CaMgAg2Al2 (P-3m1)

CaMgAg2Al2 was modelled from CaMgZn2Al2 (P-3m1) by replacing Zn by Ag.

The geometry is from r2SCAN (VASP, 500 eV cutoff) under symmetry constraints. Values from PBEsol (VASP) and the machine-learned potential SevenNet-0 follow a separate relaxation.

Computing times, on virtual CPUs of a shared Intel Xeon server
Method | k-points | One run
r2SCAN (VASP) | 10×10×6 | not given
r2SCAN (GPAW) | 10×10×6 | 2.2 min on 8 CPUs
PBEsol (VASP) | 10×10×6 | not given
TM (VASP) | 10×10×6 | not given
HSE06 (VASP) | 8×8×6 | not given
SevenNet-0 | n/a | under 1 s on 1 CPU
One run is the wall time to compute the 6-atom cell from scratch, at fixed geometry with those k-points, plus any analysis of its bands, orbitals and charges, which differs between methods. HSE06 (VASP) takes its exact exchange from every second k-point along each axis.

The density of states is a broadened average over interpolated bands, and can be 20% or more from the value at the Fermi level itself.

The crystal is trigonal (P-3m1). Its primitive cell in JSON:
{"lattice_angstrom": [[4.5071, 0.0, 0.0], [-2.2535, 3.9032, 0.0], [0.0, 0.0, 7.1336]], "species": ["Mg", "Al", "Al", "Ca", "Ag", "Ag"], "fractional": [[0.0, 0.0, 0.5], [0.3333, 0.6667, 0.703], [0.6667, 0.3333, 0.297], [0.0, 0.0, 0.0], [0.3333, 0.6667, 0.3064], [0.6667, 0.3333, 0.6936]]}

Property | Method and value
Formation energy (eV/atom) | r2SCAN gives −0.231, PBEsol gives −0.240, SevenNet-0 gives −0.235
Volume per atom (Å³) | r2SCAN gives 20.92, PBEsol gives 20.32, SevenNet-0 gives 20.57
Bulk modulus (GPa) | SevenNet-0 gives 49
Density of states at E_F (states/eV per atom) | r2SCAN gives 0.38, PBEsol gives 0.42

It has no band gap in r2SCAN. It has none in HSE06 either.

At 0 K, SevenNet-0 finds it unstable, with imaginary vibration in a supercell of 48 atoms (down to 60i cm⁻¹).